Relaxed structures: SnTe

A uniaxial stress strained a sheet of SnTe in its plane, at right angles to a shortest lattice vector. Positive strain is tensile. The atoms and the rest of the lattice relaxed, so that the only stress is the imposed one.

A sheet of SnTe, -1.5% uniaxial strain in its plane, at right angles to a shortest lattice vector, relaxed in PBEsol (VASP):
4
Lattice="0 4.5143 0 -4.409 0 0 0 0 15.9219" pbc="T T F"
Te -1.944 1.129 6.389
Sn -4.148 3.386 6.645
Sn -1.944 1.129 9.276
Te -4.148 3.386 9.532

A sheet of SnTe, -0.75% uniaxial strain in its plane, at right angles to a shortest lattice vector, relaxed in PBEsol (VASP):
4
Lattice="0 4.4949 0 -4.4426 0 0 0 0 15.9219" pbc="T T F"
Te -1.959 1.124 6.391
Sn -4.18 3.371 6.644
Sn -1.959 1.124 9.278
Te -4.18 3.371 9.53

A sheet of SnTe, +0.75% uniaxial strain in its plane, at right angles to a shortest lattice vector, relaxed in PBEsol (VASP):
4
Lattice="0 4.458 0 -4.5097 0 0 0 0 15.9219" pbc="T T F"
Te -1.988 1.114 6.396
Sn -4.243 3.343 6.642
Sn -1.988 1.114 9.28
Te -4.243 3.343 9.526

A sheet of SnTe, +1.5% uniaxial strain in its plane, at right angles to a shortest lattice vector, relaxed in PBEsol (VASP):
4
Lattice="0 4.4393 0 -4.5433 0 0 0 0 15.9219" pbc="T T F"
Te -2.003 1.11 6.398
Sn -4.275 3.329 6.641
Sn -2.003 1.11 9.281
Te -4.275 3.329 9.524

A sheet of SnTe, +1.5% uniaxial strain in its plane, at right angles to a shortest lattice vector, other dimensions held, relaxed in PBEsol (VASP):
4
Lattice="0 4.4762 0 -4.5433 0 0 0 0 15.9219" pbc="T T F"
Te -2.003 1.119 6.402
Sn -4.275 3.357 6.639
Sn -2.003 1.119 9.283
Te -4.275 3.357 9.52
